Computed properties of ScGe2TaO8 (I-4m2)

ScGe2TaO8 was modelled from ScSi2TaO8 (I-4m2; itself made from HfSiO4 by substitution) by replacing Si by Ge.

VASP relaxed the cell in PBEsol, with PBE PAW potentials (O, Sc_sv, Ge_d, Ta_pv), a 520 eV cutoff, Gaussian smearing of 0.02 eV. A copy was also relaxed with the machine-learned potential SevenNet-0+D3(BJ).

Computing times, on virtual CPUs of a shared Intel Xeon server
Method | k-points | One run
PBEsol (VASP) | 6×6×6 | 2.4 min on 1 CPU
SevenNet-0+D3(BJ) | n/a | under 1 s on 1 CPU
One run is the wall time to compute the 12-atom cell from scratch, at fixed geometry with those k-points, plus any analysis of its bands, orbitals and charges, which differs between methods.

The crystal is tetragonal (I-4m2). Its primitive cell in extended XYZ format, in Å:
12
Lattice="-3.2875 3.2875 3.1039 3.2875 -3.2875 3.1039 3.2875 3.2875 -3.1039" pbc="T T T"
O 3.288 2.081 -1.272
O 4.575 0 0.371
O 2.001 0 0.371
O 0 1.206 1.832
O 2.081 3.288 1.272
O 3.288 1.287 2.733
O 3.288 -1.287 2.733
O 1.206 0 4.375
Ge 3.288 0 1.552
Ge 0 0 3.104
Sc 0 3.288 1.552
Ta 0 0 0

Band gap (eV): PBEsol gives 3.81
Formation energy (eV/atom): PBEsol gives −2.463, SevenNet-0+D3(BJ) gives −2.425
Volume per atom (Å³): PBEsol gives 11.18, SevenNet-0+D3(BJ) gives 11.38
Mean static permittivity: PBEsol gives 16.4
Bulk modulus (GPa): PBEsol gives 213, SevenNet-0+D3(BJ) gives 206
Harmonic-mean electron mass (m_e): PBEsol gives 1.254

In PBEsol the gap is indirect; the valence edge is mainly O p; the conduction edge is mainly Ta d. Local-orbital vdW-DF2 in the program SIESTA disagrees on the harmonic-mean electron mass, giving 0.482 m_e.

At 0 K, PBEsol finds no imaginary vibration at the zone centre.